Computed properties of K3SiCl7 (P4/mbm)

K3SiCl7 was modelled from K3SiF7 (P4/mbm) by replacing F by Cl.

How was it computed?
r2SCAN: meta-GGA DFT (VASP), gave the structure
HSE06@PBE: hybrid DFT (GPAW), at the r2SCAN geometry
PBEsol: plane-wave DFT (GPAW), relaxed for itself
SevenNet-l3i5: machine-learned potential, relaxed for itself

Computing times, on virtual CPUs of a shared Intel Xeon server
Method | k-points | One run
r2SCAN (VASP) | 3×3×4 | not given
r2SCAN (GPAW) | 3×3×4 | 33 min on 8 CPUs
PBEsol (GPAW) | 3×3×4 | 4.9 min on 4 CPUs
HSE06@PBE (GPAW) | 2×2×2 | 3.2 min on 8 CPUs
SevenNet-l3i5 | n/a | under 1 s on 1 CPU
One run is the wall time to compute the 22-atom cell from scratch, at fixed geometry with those k-points, plus any analysis of its bands, orbitals and charges, which differs between methods.

A machine-learned potential finds that this structure, once disturbed, distorts and gains at least 9 meV per atom.

Where are the atoms?
data_K3SiCl7
_symmetry_space_group_name_H-M 'P4/mbm'
_symmetry_Int_Tables_number 127
_cell_length_a 9.446
_cell_length_b 9.446
_cell_length_c 6.637
_cell_angle_alpha 90
_cell_angle_beta 90
_cell_angle_gamma 90
loop_
_atom_site_label
_atom_site_fract_x
_atom_site_fract_y
_atom_site_fract_z
Cl1 0.3836 0.1164 0.2391
Cl2 0 0 0.5
Cl3 0.1643 0.3357 0
Si1 0 0.5 0
K1 0.1763 0.3237 0.5
K2 0 0 0

Si has 6 Cl at 2.20 to 2.22 Å.

What does the calculation predict?
Property | Method and value
Band gap (eV) | r2SCAN gives 3.90, HSE06@PBE gives 4.76, PBEsol gives 3.23
Formation energy (eV/atom) | r2SCAN gives −1.771, PBEsol gives −1.622, SevenNet-l3i5 gives −1.554
Volume per atom (Å³) | r2SCAN gives 26.92, PBEsol gives 26.38, SevenNet-l3i5 gives 29.23
Harmonic-mean electron mass (m_e) | r2SCAN gives 1.039, PBEsol gives 0.987

In r2SCAN the gap is nearly direct; the valence edge is mainly Cl p; the conduction edge is mainly Cl p and Si s.

What is known of its stability?
At 0 K, SevenNet-l3i5 finds it unstable, with imaginary vibration at the zone centre (down to 35i cm⁻¹).